Relaxed structures: Ba3TiFe2O9

In Ba3TiFe2O9, one Fe atom in 4 (site 3 of 3) was replaced by Zn or Ga. All runs used one cell of 30 atoms, in which the atoms and the lattice relaxed.

Ba3TiFe2O9 (P-3m1), spin-polarized, relaxed in PBEsol (VASP):
{"group": "P-3m1", "cell": {"a": 5.599, "c": 13.618}, "sites": [["Ba", "2c", 0, 0, 0.2468], ["Ba", "2d", "1/3", "2/3", 0.5948], ["Ba", "2d", "1/3", "2/3", 0.9095], ["Fe", "1a", 0, 0, 0], ["Fe", "1b", 0, 0, 0.5], ["Fe", "2d", "1/3", "2/3", 0.1553], ["O", "6i", 0.0341, 0.5171, 0.2484], ["O", "6i", 0.1623, 0.3247, 0.4215], ["O", "6i", 0.171, 0.342, 0.0823], ["Ti", "2d", "1/3", "2/3", 0.347]]}

Zn substituting for Fe (site 3 of 3) in Ba3TiFe2O9 (P-3m1), 1 in 4, spin-polarized, relaxed in PBEsol (VASP):
{"group": "P-3m1", "cell": {"a": 5.621, "c": 13.674}, "sites": [["Ba", "2c", 0, 0, 0.2476], ["Ba", "2d", "1/3", "2/3", 0.5947], ["Ba", "2d", "1/3", "2/3", 0.9095], ["Fe", "1b", 0, 0, 0.5], ["Fe", "2d", "1/3", "2/3", 0.156], ["O", "6i", 0.0355, 0.5177, 0.2502], ["O", "6i", 0.1622, 0.3245, 0.4221], ["O", "6i", 0.1752, 0.3504, 0.0872], ["Ti", "2d", "1/3", "2/3", 0.348], ["Zn", "1a", 0, 0, 0]]}

Ga substituting for Fe (site 3 of 3) in Ba3TiFe2O9 (P-3m1), 1 in 4, spin-polarized, relaxed in PBEsol (VASP):
{"group": "P-3m1", "cell": {"a": 5.646, "c": 13.783}, "sites": [["Ba", "2c", 0, 0, 0.2451], ["Ba", "2d", "1/3", "2/3", 0.5946], ["Ba", "2d", "1/3", "2/3", 0.9109], ["Fe", "1b", 0, 0, 0.5], ["Fe", "2d", "1/3", "2/3", 0.1547], ["Ga", "1a", 0, 0, 0], ["O", "6i", 0.0377, 0.5189, 0.2417], ["O", "6i", 0.1678, 0.3356, 0.4154], ["O", "6i", 0.1714, 0.3428, 0.0817], ["Ti", "2d", "1/3", "2/3", 0.3477]]}
